Ca7MgSi4 (P-43m)

Ca7MgSi4 was derived from Mg2Si (Fm-3m) by replacing 87.5% of the Mg by Ca in an ordered pattern.

How was it computed?
We optimised the atoms and lattice with plane-wave r2SCAN in VASP, keeping the symmetry. For comparison we relaxed it with the hybrid HSE06 (VASP).

Computing times, on virtual CPUs of a shared Intel Xeon server
Method | k-points | One run
r2SCAN (VASP) | 4×4×4 | 3.6 min on 1 CPU
mBJ (VASP) | 4×4×4 | 17 min on 1 CPU
r2SCANh (VASP) | 3×3×3 | 5.1 min on 4 CPUs
HSE06 (VASP) | 3×3×3 | 2.7 min on 16 CPUs
One run is the wall time to compute the 12-atom cell from scratch, at fixed geometry with those k-points, plus any analysis of its bands, orbitals and charges, which differs between methods. Semilocal runs correct the energies, forces and stresses of HSE06 (VASP) for a coarse k-mesh, and a single run's time leaves them out.

For the thermal conductivity, force constants were fitted to randomly displaced supercells, with k-meshes of their own, for the phonons' Boltzmann equation with three-phonon, four-phonon and isotope scattering. The crystal is perfect, ordered and at its 0 K volume, and conduction and scattering by electrons are left out. With r2SCAN or PBEsol, half of about 90 measured crystals came within a fifth and nine in ten within a factor of 2, not counting the softest and most anharmonic, for which no value is given. Heat that tunnels between modes is added, by Wigner's formula. Where no program gave Born charges under r2SCAN, PBEsol's were used, which in eleven tests changed a value by up to 4%. A random alloy can conduct several times less than an ordered one, and tens of times less if its masses differ widely. A learned potential lacks long-range dipole forces, and is typically 10 to 25% from DFT. The HSE06 k-mesh is coarse, which can put its gap about 0.05 eV off.

Where are the atoms?
Cubic, P-43m (No. 215), with a = 7.071 Å
Ca 3d (0, 0, 1/2), 1b (1/2, 1/2, 1/2), 3c (0, 1/2, 1/2)
Mg 1a (0, 0, 0)
Si 4e (0.246, 0.246, 0.246)

What is known of its stability?
At 0 K, r2SCAN finds no imaginary vibration at the zone centre. Its r2SCAN energy of mixing from Mg2Si and Ca2Si in the Fm-3m structure is +19 meV/atom.

What does the calculation predict?
Band gap (eV): r2SCAN gives 0.84, HSE06 gives 1.08
Formation energy (eV/atom): r2SCAN gives −0.478, HSE06 gives −0.421
Volume per atom (Å³): r2SCAN gives 29.47, HSE06 gives 29.53
Mean lattice thermal conductivity at 300 K (W/(m K)): r2SCAN gives 3.22

In r2SCAN the gap is direct in this ordered cell; the valence edge is mainly Si p; the conduction edge is mainly Ca d. PBEsol in the program VASP disagrees on the band gap, giving 0.53 eV.